Relaxed structures: IrNi3GeSi3

Biaxial strain was applied to IrNi3GeSi3 in the (001) plane. Positive strain is tensile. Indices refer to the conventional cell of the ordered crystal (Pm). The atoms and the rest of the lattice relaxed, so that the only stress is the imposed one.

IrNi3GeSi3 (Pm), -1.5% biaxial strain in the (001) plane, relaxed in PBEsol (GPAW):
{"group": "Pm", "cell": {"a": 5.147, "b": 3.339, "c": 5.897, "beta": 90.07}, "sites": [["Ge", "1b", 0.3095, 0.5, 0.9345], ["Ir", "1a", 0.5104, 0, 0.684], ["Ni", "1a", 0.0029, 0, 0.8041], ["Ni", "1b", 0.4973, 0.5, 0.306], ["Ni", "1b", 0.9859, 0.5, 0.2026], ["Si", "1a", 0.1808, 0, 0.4114], ["Si", "1a", 0.6888, 0, 0.084], ["Si", "1b", 0.8244, 0.5, 0.5735]]}

IrNi3GeSi3 (Pm), -0.75% biaxial strain in the (001) plane, relaxed in PBEsol (GPAW):
{"group": "Pm", "cell": {"a": 5.187, "b": 3.365, "c": 5.85, "beta": 90.09}, "sites": [["Ge", "1b", 0.3098, 0.5, 0.9327], ["Ir", "1a", 0.511, 0, 0.6832], ["Ni", "1a", 0.003, 0, 0.8051], ["Ni", "1b", 0.4977, 0.5, 0.3062], ["Ni", "1b", 0.986, 0.5, 0.2017], ["Si", "1a", 0.1804, 0, 0.4106], ["Si", "1a", 0.6881, 0, 0.0853], ["Si", "1b", 0.8239, 0.5, 0.5752]]}

IrNi3GeSi3 (Pm), +0.75% biaxial strain in the (001) plane, relaxed in PBEsol (GPAW):
{"group": "Pm", "cell": {"a": 5.265, "b": 3.416, "c": 5.761, "beta": 90.14}, "sites": [["Ge", "1b", 0.3102, 0.5, 0.929], ["Ir", "1a", 0.5121, 0, 0.6817], ["Ni", "1a", 0.0029, 0, 0.8071], ["Ni", "1b", 0.4986, 0.5, 0.3064], ["Ni", "1b", 0.9863, 0.5, 0.2003], ["Si", "1a", 0.1798, 0, 0.409], ["Si", "1a", 0.6871, 0, 0.0881], ["Si", "1b", 0.8229, 0.5, 0.5784]]}

IrNi3GeSi3 (Pm), +1.5% biaxial strain in the (001) plane, relaxed in PBEsol (GPAW):
{"group": "Pm", "cell": {"a": 5.304, "b": 3.441, "c": 5.717, "beta": 90.17}, "sites": [["Ge", "1b", 0.3103, 0.5, 0.9272], ["Ir", "1a", 0.5126, 0, 0.681], ["Ni", "1a", 0.0028, 0, 0.808], ["Ni", "1b", 0.4992, 0.5, 0.3064], ["Ni", "1b", 0.9865, 0.5, 0.1996], ["Si", "1a", 0.1795, 0, 0.4082], ["Si", "1a", 0.6867, 0, 0.0896], ["Si", "1b", 0.8224, 0.5, 0.5801]]}

IrNi3GeSi3 (Pm), +1.5% biaxial strain in the (001) plane, other dimensions held, relaxed in PBEsol (GPAW):
{"group": "Pm", "cell": {"a": 5.304, "b": 3.441, "c": 5.805, "beta": 90.12}, "sites": [["Ge", "1b", 0.3097, 0.5, 0.9287], ["Ir", "1a", 0.5114, 0, 0.6823], ["Ni", "1a", 0.002, 0, 0.8058], ["Ni", "1b", 0.4997, 0.5, 0.3056], ["Ni", "1b", 0.9875, 0.5, 0.2019], ["Si", "1a", 0.1811, 0, 0.4099], ["Si", "1a", 0.688, 0, 0.0873], ["Si", "1b", 0.8205, 0.5, 0.5785]]}
